Relaxed structures: BiIn3O6

In BiIn3O6, one In atom in 9 (site 3 of 3) was replaced by Sn or Pb. All runs used one cell of 30 atoms, in which the atoms and the lattice relaxed.

Sn substituting for In (site 3 of 3) in BiIn3O6 (R3), 1 in 9, relaxed in PBE (VASP):
30
Lattice="-3.9636 -3.0005 -2.8701 3.9636 3.0005 -2.8701 9.0219 -11.9177 0" pbc="T T T"
O 1.216 -3.694 -4.77
O 6.825 -12.051 -4.48
O 6.451 -6.048 -4.495
O 6.724 -8.927 -4.012
O 1.207 -6.791 -3.78
O 0.903 -0.874 -3.822
O 3.986 -11 -3.711
O 3.604 -4.976 -3.696
O 3.312 0.949 -3.663
In 10.142 -10.651 -2.87
In 5.977 -10.641 -2.87
Bi 3.468 -7.327 -2.87
In 7.545 -7.221 -2.87
In 1.494 -4.718 -2.87
In 5.615 -4.672 -2.87
Bi 3.118 -1.373 -2.87
In -1.112 -1.276 -2.87
O -0.571 -5.046 -2.264
O 8.146 -11.051 -2.216
O 7.769 -5.05 -2.2
O 5.922 -12.734 -1.914
O 5.525 -6.749 -1.915
O 2.053 -3.06 -1.576
O 2.348 -5.927 -1.134
O 1.998 -0.046 -1.126
O 5.563 -9.806 -0.887
Bi 7.792 -10.293 0
In 5.828 -7.698 0
In 3.242 -4.283 0
Sn 1.312 -1.733 0

Pb substituting for In (site 3 of 3) in BiIn3O6 (R3), 1 in 9, spin-polarized, relaxed in PBE (VASP):
30
Lattice="-3.9672 -3.0032 -2.8728 3.9672 3.0032 -2.8728 9.16 -12.1002 0" pbc="T T T"
O 1.261 -3.972 -4.806
O 6.908 -12.136 -4.511
O 6.543 -6.166 -4.494
O 6.796 -9.035 -4.008
O 1.319 -6.968 -3.756
O 3.137 0.902 -3.809
O 4.07 -11.099 -3.712
O 3.717 -5.153 -3.726
O 0.832 -0.843 -3.605
In 6.061 -10.755 -2.873
In 10.263 -10.809 -2.873
Bi 3.559 -7.449 -2.873
In 7.624 -7.323 -2.873
In 1.601 -4.862 -2.873
In 5.696 -4.776 -2.873
Bi 3.148 -1.41 -2.873
In -1.187 -1.18 -2.873
O 8.228 -11.136 -2.191
O 7.858 -5.171 -2.204
O -0.393 -5.224 -2.137
O 5.967 -12.848 -1.917
O 5.619 -6.866 -1.92
O 2.277 -3.202 -1.675
O 2.125 0.136 -1.204
O 2.498 -6.076 -1.137
O 5.638 -9.912 -0.899
Bi 7.862 -10.385 0
In 5.898 -7.791 0
In 3.289 -4.344 0
Pb 1.253 -1.656 0
